Tetragonal TaV3Cr2Co2 from first principles

This crystal was derived from Ta2CrRu (P4/mmm) by replacing Ru by Co, then replacing 75% of the Ta by V in an ordered pattern.

Structure relaxed by r2SCAN in our DFT code. Relaxed separately: PBEsol (our DFT code) and the machine-learned potential PET-OMat-S.

Computing times, on virtual CPUs of a shared AMD EPYC server
Method | k-points | One run
r2SCAN (our DFT code) | 9×9×9 | 3.3 min on 1 CPU
r2SCAN (VASP) | 9×9×9 | not given
PBEsol (our DFT code) | 9×9×9 | 2.1 min on 1 CPU
r2SCAN (our DFT code, second run) | 9×9×9 | 2.2 min on 1 CPU
PET-OMat-S | n/a | under 1 s on 1 CPU
PBEsol+DMFT (w2dynamics) | 10×10×10 | not given
One run is the wall time to compute the 8-atom cell from scratch, at fixed geometry with those k-points, plus any analysis of its bands, orbitals and charges, which differs between methods. DMFT's k-points and times are for primitive cells, which can have fewer atoms, and one run covers its bands and all the iterations of its loop.

r2SCAN tends to overstate a metal's moments. The density of states is a broadened average over interpolated bands, and can be 20% or more from the value at the Fermi level itself. The spins were started parallel, and another order may lie lower. A review of the runs doubts the density of states from r2SCAN (our DFT code) and r2SCAN (our DFT code, second run), as the average over energy may be far from the value at the Fermi level itself, and can even change the other way.

data_TaV3Cr2Co2
_symmetry_space_group_name_H-M 'I4mm'
_symmetry_Int_Tables_number 107
_cell_length_a 4.194
_cell_length_b 4.194
_cell_length_c 11.694
_cell_angle_alpha 90
_cell_angle_beta 90
_cell_angle_gamma 90
loop_
_atom_site_label
_atom_site_fract_x
_atom_site_fract_y
_atom_site_fract_z
Cr1 0 0.5 0.0049
Co1 0 0.5 0.2466
V1 0 0 0.1255
V2 0 0 0.6215
V3 0 0 0.378
Ta1 0 0 0.8722

Property | Method and value
Formation energy (eV/atom) | PBEsol gives −0.100, PET-OMat-S gives −0.094
Spin moment per atom (μB) | PBEsol gives 0.20
Volume per atom (Å³) | PBEsol gives 12.34, PET-OMat-S gives 12.81
Bulk modulus (GPa) | PBEsol gives 228, PET-OMat-S gives 201
Density of states within 0.4 eV of E_F (states/eV per atom) | PBEsol gives 1.01
Shear modulus (GPa) | PBEsol gives 71, PET-OMat-S gives 65

The hybrid HSE06 in our DFT code has no result, as its electronic state failed the program's own checks. The hybrid HSEsol in our DFT code has no result, as its electronic state failed the program's own checks. Dynamical mean-field theory (PBEsol+DMFT in w2dynamics; U = 7.3 eV and J = 0.88 eV on Co d; U = 4.5 eV and J = 0.7 eV on Cr d; U = 4.9 eV and J = 0.64 eV on V d) describes the paramagnet at 600 K. Such results depend on U and J. The paramagnet is a Fermi liquid. It has a mass enhancement of 1.5 and no large unscreened d moment.

At 0 K, PET-OMat-S finds no imaginary vibration in a supercell of 64 atoms.